Relaxed structures: Nb3N5

Films of Nb3N5 with (001) faces were cut to different thicknesses. Each has the bulk's composition, and bare surfaces. The in-plane lattice was held at the bulk's, and all atoms relaxed.

The (001) surface of Nb3N5 (Cmcm), 5.2 Å film, relaxed in PBE (VASP):
8
Lattice="3.8871 0 0 -1.9436 5.1623 0 0 0 16.9491" pbc="T T F"
N 1.944 1.73 6.371
Nb 0 1.367 6.782
N 1.944 4.662 7.029
N 0 2.528 8.475
Nb 1.944 3.468 8.475
N 1.944 4.662 9.92
Nb 0 1.367 10.167
N 1.944 1.73 10.578

The (001) surface of Nb3N5 (Cmcm), 10.3 Å film, relaxed in PBE (VASP):
16
Lattice="3.8871 0 0 -1.9436 5.1623 0 0 0 22.1172" pbc="T T F"
N 1.944 2.015 6.483
Nb 0 1.453 6.738
N 1.944 4.825 7.188
Nb 1.944 3.255 8.298
N 0 2.504 8.378
N 1.944 4.715 9.822
N 1.944 1.986 10.246
Nb 0 1.409 10.594
Nb 1.944 3.753 11.523
N 0 3.176 11.871
N 0 0.447 12.296
N 1.944 2.658 13.739
Nb 0 1.907 13.819
N 0 0.338 14.929
Nb 1.944 3.709 15.379
N 0 3.147 15.634

The (001) surface of Nb3N5 (Cmcm), 15.5 Å film, relaxed in PBE (VASP):
24
Lattice="3.8871 0 0 -1.9436 5.1623 0 0 0 27.2854" pbc="T T F"
N 1.944 1.959 6.492
Nb 0 1.389 6.735
N 1.944 4.768 7.193
Nb 1.944 3.19 8.313
N 0 2.439 8.384
N 1.944 4.664 9.825
N 1.944 1.948 10.23
Nb 0 1.343 10.503
Nb 1.944 3.755 11.612
N 0 3.147 11.823
N 0 0.44 12.291
Nb 0 2.052 13.643
N 1.944 2.675 13.643
N 0 0.44 14.995
N 0 3.147 15.462
Nb 1.944 3.755 15.674
Nb 0 1.343 16.783
N 1.944 1.948 17.055
N 1.944 4.664 17.46
N 0 2.439 18.901
Nb 1.944 3.19 18.972
N 1.944 4.768 20.092
Nb 0 1.389 20.55
N 1.944 1.959 20.794
